Relaxed structures: Ba2Au3Ge

One point defect at a time was put into Ba2Au3Ge: Ba vacancy (next to 8 Au and 4 Ge); Au vacancy (next to 1 Au and 2 Ge); Ge-on-Au antisite (next to 1 Au and 2 Ge). The perfect cell has 24 atoms. Its lattice was held, and the atoms relaxed.

Ba2Au3Ge (Pmm2), relaxed in r2SCAN:
{"group": "Pmm2", "cell": {"a": 4.419, "b": 4.707, "c": 8.12}, "sites": [["Au", "1c", 0.5, 0, 0.3327], ["Au", "1c", 0.5, 0, 0.685], ["Au", "1d", 0.5, 0.5, 0.1358], ["Ba", "1a", 0, 0, 0.0014], ["Ba", "1b", 0, 0.5, 0.4885], ["Ge", "1d", 0.5, 0.5, 0.8114]]}

Ba2Au3Ge (Pmm2), relaxed in r2SCAN+D3(BJ):
{"group": "Pmm2", "cell": {"a": 4.35, "b": 4.689, "c": 8.093}, "sites": [["Au", "1c", 0.5, 0, 0.3329], ["Au", "1c", 0.5, 0, 0.6844], ["Au", "1d", 0.5, 0.5, 0.1364], ["Ba", "1a", 0, 0, 0.0018], ["Ba", "1b", 0, 0.5, 0.4875], ["Ge", "1d", 0.5, 0.5, 0.8119]]}

A neutral Ba vacancy (next to 8 Au and 4 Ge) in Ba2Au3Ge (Pmm2), 24-atom cell, relaxed in r2SCAN:
{"group": "Fmm2", "cell": {"a": 9.414, "b": 17.674, "c": 16.24}, "sites": [["Au", "8c", 0, 0.1018, 0.155], ["Au", "8c", 0, 0.1077, 0.6541], ["Au", "8c", 0, 0.1311, 0.331], ["Au", "8c", 0, 0.1387, 0.8337], ["Au", "16e", 0.2482, 0.1294, 0.936], ["Ba", "4a", 0, 0, 0.4824], ["Ba", "8b", 0.25, 0.25, 0.2477], ["Ba", "8c", 0, 0.2482, 0.0028], ["Ba", "8d", 0.2368, 0, 0.7772], ["Ge", "16e", 0.2425, 0.0842, 0.0905]]}

A neutral Ba vacancy (next to 8 Au and 4 Ge) in Ba2Au3Ge (Pmm2), 24-atom cell, relaxed in PBEsol:
{"group": "Fmm2", "cell": {"a": 9.33, "b": 17.244, "c": 16.063}, "sites": [["Au", "8c", 0, 0.0953, 0.1578], ["Au", "8c", 0, 0.1046, 0.6555], ["Au", "8c", 0, 0.1333, 0.3311], ["Au", "8c", 0, 0.1406, 0.8329], ["Au", "16e", 0.2485, 0.1309, 0.9348], ["Ba", "4a", 0, 0, 0.4794], ["Ba", "8b", 0.25, 0.25, 0.2464], ["Ba", "8c", 0, 0.2476, 0.0051], ["Ba", "8d", 0.2355, 0, 0.779], ["Ge", "16e", 0.2423, 0.082, 0.0892]]}

A neutral Ba vacancy (next to 8 Au and 4 Ge) in Ba2Au3Ge (Pmm2), 24-atom cell, relaxed in r2SCAN+D3(BJ):
{"group": "Fmm2", "cell": {"a": 9.379, "b": 17.4, "c": 16.186}, "sites": [["Au", "8c", 0, 0.1, 0.1556], ["Au", "8c", 0, 0.1068, 0.6544], ["Au", "8c", 0, 0.1323, 0.3309], ["Au", "8c", 0, 0.1395, 0.8335], ["Au", "16e", 0.2477, 0.1298, 0.9358], ["Ba", "4a", 0, 0, 0.4808], ["Ba", "8b", 0.25, 0.25, 0.2459], ["Ba", "8c", 0, 0.248, 0.0046], ["Ba", "8d", 0.2364, 0, 0.7783], ["Ge", "16e", 0.2425, 0.0832, 0.0903]]}

A neutral Au vacancy (next to 1 Au and 2 Ge) in Ba2Au3Ge (Pmm2), 24-atom cell, relaxed in r2SCAN:
{"group": "Fmm2", "cell": {"a": 9.414, "b": 17.674, "c": 16.24}, "sites": [["Au", "4a", 0, 0, 0.0281], ["Au", "4a", 0, 0, 0.2035], ["Au", "4a", 0, 0, 0.7138], ["Au", "8b", 0.25, 0.25, 0.3071], ["Au", "8c", 0, 0.2479, 0.2095], ["Au", "8c", 0, 0.2489, 0.5336], ["Au", "8d", 0.2427, 0, 0.3072], ["Ba", "8c", 0, 0.123, 0.3791], ["Ba", "8c", 0, 0.1273, 0.8724], ["Ba", "16e", 0.2499, 0.1251, 0.1302], ["Ge", "8b", 0.25, 0.25, 0.47], ["Ge", "8d", 0.2473, 0, 0.9663]]}

A neutral Au vacancy (next to 1 Au and 2 Ge) in Ba2Au3Ge (Pmm2), 24-atom cell, relaxed in PBEsol:
{"group": "Fmm2", "cell": {"a": 9.33, "b": 17.244, "c": 16.063}, "sites": [["Au", "4a", 0, 0, 0.03], ["Au", "4a", 0, 0, 0.2041], ["Au", "4a", 0, 0, 0.7134], ["Au", "8b", 0.25, 0.25, 0.3064], ["Au", "8c", 0, 0.2477, 0.2095], ["Au", "8c", 0, 0.2497, 0.5345], ["Au", "8d", 0.2436, 0, 0.3064], ["Ba", "8c", 0, 0.1231, 0.378], ["Ba", "8c", 0, 0.1269, 0.8718], ["Ba", "16e", 0.2491, 0.125, 0.6313], ["Ge", "8b", 0.25, 0.25, 0.4691], ["Ge", "8d", 0.2485, 0, 0.9664]]}

A neutral Au vacancy (next to 1 Au and 2 Ge) in Ba2Au3Ge (Pmm2), 24-atom cell, relaxed in r2SCAN+D3(BJ):
{"group": "Fmm2", "cell": {"a": 9.379, "b": 17.4, "c": 16.186}, "sites": [["Au", "4a", 0, 0, 0.0286], ["Au", "4a", 0, 0, 0.2038], ["Au", "4a", 0, 0, 0.7124], ["Au", "8b", 0.25, 0.25, 0.3069], ["Au", "8c", 0, 0.2475, 0.2094], ["Au", "8c", 0, 0.2495, 0.5339], ["Au", "8d", 0.2437, 0, 0.307], ["Ba", "8c", 0, 0.1226, 0.3794], ["Ba", "8c", 0, 0.1269, 0.8722], ["Ba", "16e", 0.2491, 0.1248, 0.6303], ["Ge", "8b", 0.25, 0.25, 0.4697], ["Ge", "8d", 0.2485, 0, 0.9668]]}

A neutral Ge-on-Au antisite (next to 1 Au and 2 Ge) in Ba2Au3Ge (Pmm2), 24-atom cell, relaxed in r2SCAN:
{"group": "Fmm2", "cell": {"a": 9.414, "b": 17.674, "c": 16.24}, "sites": [["Au", "4a", 0, 0, 0.0349], ["Au", "4a", 0, 0, 0.2096], ["Au", "4a", 0, 0, 0.7042], ["Au", "8b", 0.25, 0.25, 0.3072], ["Au", "8c", 0, 0.2481, 0.0327], ["Au", "8c", 0, 0.2488, 0.7096], ["Au", "8d", 0.249, 0, 0.8035], ["Ba", "8c", 0, 0.1235, 0.8757], ["Ba", "8c", 0, 0.1273, 0.375], ["Ba", "16e", 0.2497, 0.1268, 0.1308], ["Ge", "4a", 0, 0, 0.5413], ["Ge", "8b", 0.25, 0.25, 0.4694], ["Ge", "8d", 0.237, 0, 0.4654]]}

A neutral Ge-on-Au antisite (next to 1 Au and 2 Ge) in Ba2Au3Ge (Pmm2), 24-atom cell, relaxed in PBEsol:
{"group": "Fmm2", "cell": {"a": 9.33, "b": 17.244, "c": 16.063}, "sites": [["Au", "4a", 0, 0, 0.0356], ["Au", "4a", 0, 0, 0.2095], ["Au", "4a", 0, 0, 0.7042], ["Au", "8b", 0.25, 0.25, 0.3065], ["Au", "8c", 0, 0.2485, 0.0338], ["Au", "8c", 0, 0.2488, 0.7097], ["Au", "8d", 0.2486, 0, 0.803], ["Ba", "8c", 0, 0.1239, 0.8752], ["Ba", "8c", 0, 0.1268, 0.3743], ["Ba", "16e", 0.2492, 0.1266, 0.1317], ["Ge", "4a", 0, 0, 0.5417], ["Ge", "8b", 0.25, 0.25, 0.4688], ["Ge", "8d", 0.2402, 0, 0.4651]]}

A neutral Ge-on-Au antisite (next to 1 Au and 2 Ge) in Ba2Au3Ge (Pmm2), 24-atom cell, relaxed in r2SCAN+D3(BJ):
{"group": "Fmm2", "cell": {"a": 9.379, "b": 17.4, "c": 16.186}, "sites": [["Au", "4a", 0, 0, 0.0353], ["Au", "4a", 0, 0, 0.2095], ["Au", "4a", 0, 0, 0.7042], ["Au", "8b", 0.25, 0.25, 0.307], ["Au", "8c", 0, 0.2481, 0.0329], ["Au", "8c", 0, 0.2488, 0.7095], ["Au", "8d", 0.2487, 0, 0.8035], ["Ba", "8c", 0, 0.1236, 0.8757], ["Ba", "8c", 0, 0.1271, 0.3748], ["Ba", "16e", 0.2496, 0.1266, 0.131], ["Ge", "4a", 0, 0, 0.5412], ["Ge", "8b", 0.25, 0.25, 0.4692], ["Ge", "8d", 0.2374, 0, 0.4654]]}
